Relaxed structures: BaAgSbSe3

Films of BaAgSbSe3 with (010) faces were cut to different thicknesses. Each has the bulk's composition, and bare surfaces. Indices refer to the conventional cell of the ordered crystal (P21/m). The in-plane lattice was held at the bulk's, and all atoms relaxed.

The (010) surface of BaAgSbSe3 (P21/m), 4.2 Å film, relaxed in PBEsol:
12
Lattice="9.3595 0.0004 0 -2.2388 8.2223 0 0 0 15.1156" pbc="T T F"
Se 3.443 0.748 6.212
Se 2.114 4.331 6.311
Ag 0.928 0.491 6.676
Se 7.387 6.16 6.721
Ba 6.356 1.823 6.948
Sb 4.571 5.728 7.09
Sb 2.55 2.495 8.026
Ba 0.764 6.4 8.168
Se -0.267 2.063 8.395
Ag 6.193 7.731 8.439
Se 5.006 3.892 8.805
Se 3.678 7.475 8.904

The (010) surface of BaAgSbSe3 (P21/m), 4.2 Å film, relaxed in r2SCAN:
12
Lattice="9.5316 -0.0393 0 -2.3148 8.3439 0 0 0 15.1156" pbc="T T F"
Se 3.463 0.789 6.245
Se 2.155 4.387 6.32
Ag 0.898 0.443 6.606
Se 7.489 6.173 6.812
Ba 6.456 1.83 6.939
Sb 4.667 5.769 7.093
Sb 2.55 2.536 8.022
Ba 0.761 6.474 8.176
Se -0.272 2.132 8.304
Ag 6.319 7.862 8.51
Se 5.062 3.918 8.795
Se 3.753 7.516 8.871

The (010) surface of BaAgSbSe3 (P21/m), 6.3 Å film, relaxed in PBEsol:
18
Lattice="9.3595 0.0004 0 -2.2388 8.2223 0 0 0 17.2312" pbc="T T F"
Se 6.736 7.325 6.111
Ba 6.759 1.264 6.513
Se 2.06 4.301 6.531
Se 3.543 0.559 6.655
Sb 4.307 5.385 6.733
Ag 1.009 1.013 7.153
Sb 3.122 2.308 8.616
Se -0.592 2.536 8.616
Se 5.736 3.821 8.616
Ba 0.334 6.117 8.616
Se 3.443 7.123 8.616
Ag 6.462 7.206 8.616
Ag 1.009 1.013 10.079
Sb 4.307 5.385 10.498
Se 3.543 0.559 10.576
Ba 6.759 1.264 10.718
Se 2.06 4.301 10.7
Se 6.736 7.325 11.12

The (010) surface of BaAgSbSe3 (P21/m), 6.3 Å film, relaxed in r2SCAN:
18
Lattice="9.5316 -0.0393 0 -2.3148 8.3439 0 0 0 17.2312" pbc="T T F"
Se 6.83 7.402 6.082
Se 2.049 4.455 6.352
Ba 6.914 1.244 6.492
Se 3.6 0.617 6.642
Sb 4.315 5.376 6.659
Ag 1.001 1.04 7.124
Sb 3.179 2.26 8.616
Se -0.605 2.589 8.616
Se 5.674 3.805 8.616
Ba 0.382 6.182 8.616
Se 3.588 7.095 8.616
Ag 6.64 7.257 8.616
Ag 1.001 1.04 10.107
Se 3.6 0.617 10.589
Sb 4.315 5.376 10.572
Ba 6.914 1.244 10.739
Se 2.049 4.455 10.879
Se 6.83 7.402 11.15

The (010) surface of BaAgSbSe3 (P21/m), 8.5 Å film, relaxed in PBEsol:
24
Lattice="9.3595 0.0004 0 -2.2388 8.2223 0 0 0 19.3468" pbc="T T F"
Se 2.092 4.274 6.055
Se 6.946 7.031 6.393
Sb 4.332 5.656 6.618
Se 3.337 0.684 6.681
Ba 6.705 1.075 6.696
Ag 0.857 0.853 7.485
Se 5.506 3.791 7.983
Sb 2.889 2.772 8.107
Ba 0.235 5.938 8.075
Se -0.624 2.561 8.63
Se 3.571 7.068 8.72
Ag 6.338 7.013 8.959
Ag 0.783 1.209 10.388
Se 3.55 1.155 10.627
Se 7.745 5.662 10.717
Sb 4.232 5.451 11.24
Ba 6.886 2.285 11.272
Se 1.615 4.432 11.364
Ag 6.264 7.37 11.862
Sb 2.789 2.567 12.729
Ba 0.416 7.148 12.651
Se 3.784 7.539 12.666
Se 0.175 1.192 12.954
Se 5.029 3.948 13.291

The (010) surface of BaAgSbSe3 (P21/m), 10.6 Å film, relaxed in PBEsol:
30
Lattice="9.3595 0.0004 0 -2.2388 8.2223 0 0 0 21.4624" pbc="T T F"
Se 6.813 7.015 6.261
Ba 6.849 1.099 6.516
Se 1.93 4.234 6.504
Se 3.635 0.574 6.623
Sb 4.095 5.651 6.721
Ag 1.097 0.809 6.903
Se 5.408 3.798 8.005
Sb 2.912 2.436 8.415
Ba 0.333 6.262 8.437
Se -0.377 2.16 8.59
Ag 6.439 7.564 8.832
Se 3.554 7.227 8.874
Se 3.439 0.689 10.731
Ag 0.795 0.974 10.731
Ba 6.826 2.863 10.731
Se 1.914 4.391 10.731
Sb 4.263 5.452 10.731
Se 7.442 6.115 10.731
Se 3.554 7.227 12.588
Ag 6.439 7.564 12.631
Se -0.377 2.16 12.873
Sb 2.912 2.436 13.048
Ba 0.333 6.262 13.025
Se 5.408 3.798 13.457
Ag 1.097 0.809 14.559
Sb 4.095 5.651 14.741
Se 3.635 0.574 14.84
Ba 6.849 1.099 14.946
Se 1.93 4.234 14.959
Se 6.813 7.015 15.201

The (010) surface of BaAgSbSe3 (P21/m), 10.6 Å film, relaxed in r2SCAN:
30
Lattice="9.5316 -0.0393 0 -2.3148 8.3439 0 0 0 21.4624" pbc="T T F"
Se 2.067 4.215 6.269
Se 3.626 0.505 6.549
Ba 6.973 0.914 6.458
Se 6.962 7.068 6.467
Sb 4.174 5.671 6.599
Ag 1.083 0.892 7.047
Se 5.609 3.806 7.693
Sb 3.182 2.447 8.21
Ba 0.14 6.065 8.218
Se -0.583 2.267 8.55
Se 3.494 7.107 8.795
Ag 6.678 7.944 9.19
Se 3.77 1.021 10.731
Ag 1.072 1.586 10.731
Ba 6.704 2.925 10.731
Se 1.66 4.48 10.731
Sb 4.005 5.409 10.731
Se 7.561 6.064 10.731
Ag 6.678 7.944 12.273
Se 3.494 7.107 12.668
Se -0.583 2.267 12.913
Ba 0.14 6.065 13.244
Sb 3.182 2.447 13.253
Se 5.609 3.806 13.769
Ag 1.083 0.892 14.415
Se 3.626 0.505 14.914
Sb 4.174 5.671 14.864
Ba 6.973 0.914 15.004
Se 6.962 7.068 14.996
Se 2.067 4.215 15.194
